Relaxed structures: YLu3Zr2P6

Biaxial strain was applied to YLu3Zr2P6 in the (010) plane. Positive strain is tensile. Indices refer to the conventional cell of the ordered crystal (Amm2). On the tetragonal axes of the simpler crystal in which Lu and Y aren't told apart, (010) is of the type {110}. The atoms and the rest of the lattice relaxed, so that the only stress is the imposed one.

YLu3Zr2P6 (Amm2), relaxed in PBEsol:
{"group": "Amm2", "cell": {"a": 5.389, "b": 5.39, "c": 16.147}, "sites": [["Lu", "2a", 0, 0, 0.3335], ["Lu", "2a", 0, 0, 0.6669], ["Lu", "2b", 0.5, 0, 0.8327], ["P", "2a", 0, 0, 0.164], ["P", "2a", 0, 0, 0.5001], ["P", "2a", 0, 0, 0.8359], ["P", "2b", 0.5, 0, 0.3378], ["P", "2b", 0.5, 0, 0.6641], ["P", "2b", 0.5, 0, 0.9981], ["Y", "2b", 0.5, 0, 0.1668], ["Zr", "2a", 0, 0, 0.9999], ["Zr", "2b", 0.5, 0, 0.5003]]}

YLu3Zr2P6 (Amm2), relaxed in HSE06:
{"group": "Amm2", "cell": {"a": 5.45, "b": 5.451, "c": 16.332}, "sites": [["Lu", "2a", 0, 0, 0.3334], ["Lu", "2a", 0, 0, 0.6669], ["Lu", "2b", 0.5, 0, 0.8329], ["P", "2a", 0, 0, 0.1633], ["P", "2a", 0, 0, 0.5001], ["P", "2a", 0, 0, 0.8367], ["P", "2b", 0.5, 0, 0.3382], ["P", "2b", 0.5, 0, 0.6633], ["P", "2b", 0.5, 0, 0.9985], ["Y", "2b", 0.5, 0, 0.1667], ["Zr", "2a", 0, 0, 0], ["Zr", "2b", 0.5, 0, 0.5001]]}

YLu3Zr2P6 (Amm2), -1.5% biaxial strain in the (010) plane, relaxed in r2SCAN:
{"group": "Amm2", "cell": {"a": 5.374, "b": 5.476, "c": 16.1}, "sites": [["Lu", "2a", 0, 0, 0.3334], ["Lu", "2a", 0, 0, 0.667], ["Lu", "2b", 0.5, 0, 0.8326], ["P", "2a", 0, 0, 0.1641], ["P", "2a", 0, 0, 0.5002], ["P", "2a", 0, 0, 0.8357], ["P", "2b", 0.5, 0, 0.3379], ["P", "2b", 0.5, 0, 0.6642], ["P", "2b", 0.5, 0, 0.998], ["Y", "2b", 0.5, 0, 0.1669], ["Zr", "2a", 0, 0, 0.9998], ["Zr", "2b", 0.5, 0, 0.5003]]}

YLu3Zr2P6 (Amm2), -1.5% biaxial strain in the (010) plane, relaxed in PBEsol:
{"group": "Amm2", "cell": {"a": 5.308, "b": 5.405, "c": 15.905}, "sites": [["Lu", "2a", 0, 0, 0.3334], ["Lu", "2a", 0, 0, 0.667], ["Lu", "2b", 0.5, 0, 0.8326], ["P", "2a", 0, 0, 0.1643], ["P", "2a", 0, 0, 0.5001], ["P", "2a", 0, 0, 0.8356], ["P", "2b", 0.5, 0, 0.3376], ["P", "2b", 0.5, 0, 0.6644], ["P", "2b", 0.5, 0, 0.998], ["Y", "2b", 0.5, 0, 0.1669], ["Zr", "2a", 0, 0, 0.9998], ["Zr", "2b", 0.5, 0, 0.5004]]}

YLu3Zr2P6 (Amm2), -1.5% biaxial strain in the (010) plane, relaxed in HSE06:
{"group": "Amm2", "cell": {"a": 5.368, "b": 5.469, "c": 16.087}, "sites": [["Lu", "2a", 0, 0, 0.3332], ["Lu", "2a", 0, 0, 0.6671], ["Lu", "2b", 0.5, 0, 0.8327], ["P", "2a", 0, 0, 0.1635], ["P", "2a", 0, 0, 0.5001], ["P", "2a", 0, 0, 0.8364], ["P", "2b", 0.5, 0, 0.338], ["P", "2b", 0.5, 0, 0.6636], ["P", "2b", 0.5, 0, 0.9984], ["Y", "2b", 0.5, 0, 0.1669], ["Zr", "2a", 0, 0, 0.9999], ["Zr", "2b", 0.5, 0, 0.5002]]}

YLu3Zr2P6 (Amm2), -0.75% biaxial strain in the (010) plane, relaxed in r2SCAN:
{"group": "Amm2", "cell": {"a": 5.415, "b": 5.466, "c": 16.223}, "sites": [["Lu", "2a", 0, 0, 0.3334], ["Lu", "2a", 0, 0, 0.667], ["Lu", "2b", 0.5, 0, 0.8327], ["P", "2a", 0, 0, 0.164], ["P", "2a", 0, 0, 0.5002], ["P", "2a", 0, 0, 0.8359], ["P", "2b", 0.5, 0, 0.338], ["P", "2b", 0.5, 0, 0.664], ["P", "2b", 0.5, 0, 0.998], ["Y", "2b", 0.5, 0, 0.1668], ["Zr", "2a", 0, 0, 0.9998], ["Zr", "2b", 0.5, 0, 0.5003]]}

YLu3Zr2P6 (Amm2), -0.75% biaxial strain in the (010) plane, relaxed in PBEsol:
{"group": "Amm2", "cell": {"a": 5.349, "b": 5.397, "c": 16.026}, "sites": [["Lu", "2a", 0, 0, 0.3334], ["Lu", "2a", 0, 0, 0.6669], ["Lu", "2b", 0.5, 0, 0.8327], ["P", "2a", 0, 0, 0.1641], ["P", "2a", 0, 0, 0.5001], ["P", "2a", 0, 0, 0.8357], ["P", "2b", 0.5, 0, 0.3377], ["P", "2b", 0.5, 0, 0.6642], ["P", "2b", 0.5, 0, 0.9981], ["Y", "2b", 0.5, 0, 0.1668], ["Zr", "2a", 0, 0, 0.9998], ["Zr", "2b", 0.5, 0, 0.5004]]}

YLu3Zr2P6 (Amm2), -0.75% biaxial strain in the (010) plane, relaxed in HSE06:
{"group": "Amm2", "cell": {"a": 5.409, "b": 5.46, "c": 16.21}, "sites": [["Lu", "2a", 0, 0, 0.3333], ["Lu", "2a", 0, 0, 0.667], ["Lu", "2b", 0.5, 0, 0.8328], ["P", "2a", 0, 0, 0.1634], ["P", "2a", 0, 0, 0.5001], ["P", "2a", 0, 0, 0.8365], ["P", "2b", 0.5, 0, 0.3381], ["P", "2b", 0.5, 0, 0.6634], ["P", "2b", 0.5, 0, 0.9984], ["Y", "2b", 0.5, 0, 0.1668], ["Zr", "2a", 0, 0, 0], ["Zr", "2b", 0.5, 0, 0.5002]]}

YLu3Zr2P6 (Amm2), +0.75% biaxial strain in the (010) plane, relaxed in r2SCAN:
{"group": "Amm2", "cell": {"a": 5.497, "b": 5.446, "c": 16.468}, "sites": [["Lu", "2a", 0, 0, 0.3332], ["Lu", "2a", 0, 0, 0.6664], ["Lu", "2b", 0.5, 0, 0.167], ["P", "2a", 0, 0, 0.1639], ["P", "2a", 0, 0, 0.4998], ["P", "2a", 0, 0, 0.8362], ["P", "2b", 0.5, 0, 0.002], ["P", "2b", 0.5, 0, 0.3362], ["P", "2b", 0.5, 0, 0.6618], ["Y", "2b", 0.5, 0, 0.8334], ["Zr", "2a", 0, 0, 0.0002], ["Zr", "2b", 0.5, 0, 0.4999]]}

YLu3Zr2P6 (Amm2), +0.75% biaxial strain in the (010) plane, relaxed in PBEsol:
{"group": "Amm2", "cell": {"a": 5.429, "b": 5.382, "c": 16.268}, "sites": [["Lu", "2a", 0, 0, 0.3332], ["Lu", "2a", 0, 0, 0.6665], ["Lu", "2b", 0.5, 0, 0.1671], ["P", "2a", 0, 0, 0.164], ["P", "2a", 0, 0, 0.4999], ["P", "2a", 0, 0, 0.8361], ["P", "2b", 0.5, 0, 0.0019], ["P", "2b", 0.5, 0, 0.3361], ["P", "2b", 0.5, 0, 0.662], ["Y", "2b", 0.5, 0, 0.8333], ["Zr", "2a", 0, 0, 0.0001], ["Zr", "2b", 0.5, 0, 0.4998]]}

YLu3Zr2P6 (Amm2), +0.75% biaxial strain in the (010) plane, relaxed in HSE06:
{"group": "Amm2", "cell": {"a": 5.491, "b": 5.442, "c": 16.455}, "sites": [["Lu", "2a", 0, 0, 0.3332], ["Lu", "2a", 0, 0, 0.6665], ["Lu", "2b", 0.5, 0, 0.167], ["P", "2a", 0, 0, 0.1632], ["P", "2a", 0, 0, 0.4999], ["P", "2a", 0, 0, 0.8368], ["P", "2b", 0.5, 0, 0.0015], ["P", "2b", 0.5, 0, 0.3368], ["P", "2b", 0.5, 0, 0.6617], ["Y", "2b", 0.5, 0, 0.8334], ["Zr", "2a", 0, 0, 0], ["Zr", "2b", 0.5, 0, 0.4999]]}

YLu3Zr2P6 (Amm2), +1.5% biaxial strain in the (010) plane, relaxed in r2SCAN:
{"group": "Amm2", "cell": {"a": 5.537, "b": 5.437, "c": 16.591}, "sites": [["Lu", "2a", 0, 0, 0.3333], ["Lu", "2a", 0, 0, 0.6662], ["Lu", "2b", 0.5, 0, 0.1669], ["P", "2a", 0, 0, 0.1638], ["P", "2a", 0, 0, 0.4999], ["P", "2a", 0, 0, 0.8363], ["P", "2b", 0.5, 0, 0.002], ["P", "2b", 0.5, 0, 0.3363], ["P", "2b", 0.5, 0, 0.6617], ["Y", "2b", 0.5, 0, 0.8335], ["Zr", "2a", 0, 0, 0.0002], ["Zr", "2b", 0.5, 0, 0.4999]]}

YLu3Zr2P6 (Amm2), +1.5% biaxial strain in the (010) plane, relaxed in PBEsol:
{"group": "Amm2", "cell": {"a": 5.47, "b": 5.375, "c": 16.389}, "sites": [["Lu", "2a", 0, 0, 0.3333], ["Lu", "2a", 0, 0, 0.6664], ["Lu", "2b", 0.5, 0, 0.167], ["P", "2a", 0, 0, 0.1638], ["P", "2a", 0, 0, 0.4999], ["P", "2a", 0, 0, 0.8362], ["P", "2b", 0.5, 0, 0.0019], ["P", "2b", 0.5, 0, 0.3362], ["P", "2b", 0.5, 0, 0.6619], ["Y", "2b", 0.5, 0, 0.8334], ["Zr", "2a", 0, 0, 0.0001], ["Zr", "2b", 0.5, 0, 0.4998]]}

YLu3Zr2P6 (Amm2), +1.5% biaxial strain in the (010) plane, relaxed in HSE06:
{"group": "Amm2", "cell": {"a": 5.532, "b": 5.432, "c": 16.577}, "sites": [["Lu", "2a", 0, 0, 0.3334], ["Lu", "2a", 0, 0, 0.6663], ["Lu", "2b", 0.5, 0, 0.1668], ["P", "2a", 0, 0, 0.1631], ["P", "2a", 0, 0, 0.4999], ["P", "2a", 0, 0, 0.837], ["P", "2b", 0.5, 0, 0.0015], ["P", "2b", 0.5, 0, 0.337], ["P", "2b", 0.5, 0, 0.6616], ["Y", "2b", 0.5, 0, 0.8336], ["Zr", "2a", 0, 0, 0], ["Zr", "2b", 0.5, 0, 0.4999]]}

YLu3Zr2P6 (Amm2), +1.5% biaxial strain in the (010) plane, other dimensions held, relaxed in r2SCAN:
{"group": "Amm2", "cell": {"a": 5.537, "b": 5.457, "c": 16.591}, "sites": [["Lu", "2a", 0, 0, 0.3333], ["Lu", "2a", 0, 0, 0.6662], ["Lu", "2b", 0.5, 0, 0.1669], ["P", "2a", 0, 0, 0.1638], ["P", "2a", 0, 0, 0.4998], ["P", "2a", 0, 0, 0.8363], ["P", "2b", 0.5, 0, 0.002], ["P", "2b", 0.5, 0, 0.3363], ["P", "2b", 0.5, 0, 0.6617], ["Y", "2b", 0.5, 0, 0.8335], ["Zr", "2a", 0, 0, 0.0002], ["Zr", "2b", 0.5, 0, 0.4999]]}

YLu3Zr2P6 (Amm2), +1.5% biaxial strain in the (010) plane, other dimensions held, relaxed in PBEsol:
{"group": "Amm2", "cell": {"a": 5.47, "b": 5.39, "c": 16.389}, "sites": [["Lu", "2a", 0, 0, 0.3333], ["Lu", "2a", 0, 0, 0.6664], ["Lu", "2b", 0.5, 0, 0.167], ["P", "2a", 0, 0, 0.1638], ["P", "2a", 0, 0, 0.4999], ["P", "2a", 0, 0, 0.8363], ["P", "2b", 0.5, 0, 0.0019], ["P", "2b", 0.5, 0, 0.3362], ["P", "2b", 0.5, 0, 0.6619], ["Y", "2b", 0.5, 0, 0.8334], ["Zr", "2a", 0, 0, 0.0001], ["Zr", "2b", 0.5, 0, 0.4998]]}

YLu3Zr2P6 (Amm2), +1.5% biaxial strain in the (010) plane, other dimensions held, relaxed in HSE06:
{"group": "Amm2", "cell": {"a": 5.532, "b": 5.451, "c": 16.577}, "sites": [["Lu", "2a", 0, 0, 0.3334], ["Lu", "2a", 0, 0, 0.6663], ["Lu", "2b", 0.5, 0, 0.1668], ["P", "2a", 0, 0, 0.1631], ["P", "2a", 0, 0, 0.4999], ["P", "2a", 0, 0, 0.837], ["P", "2b", 0.5, 0, 0.0015], ["P", "2b", 0.5, 0, 0.337], ["P", "2b", 0.5, 0, 0.6615], ["Y", "2b", 0.5, 0, 0.8336], ["Zr", "2a", 0, 0, 0], ["Zr", "2b", 0.5, 0, 0.5]]}
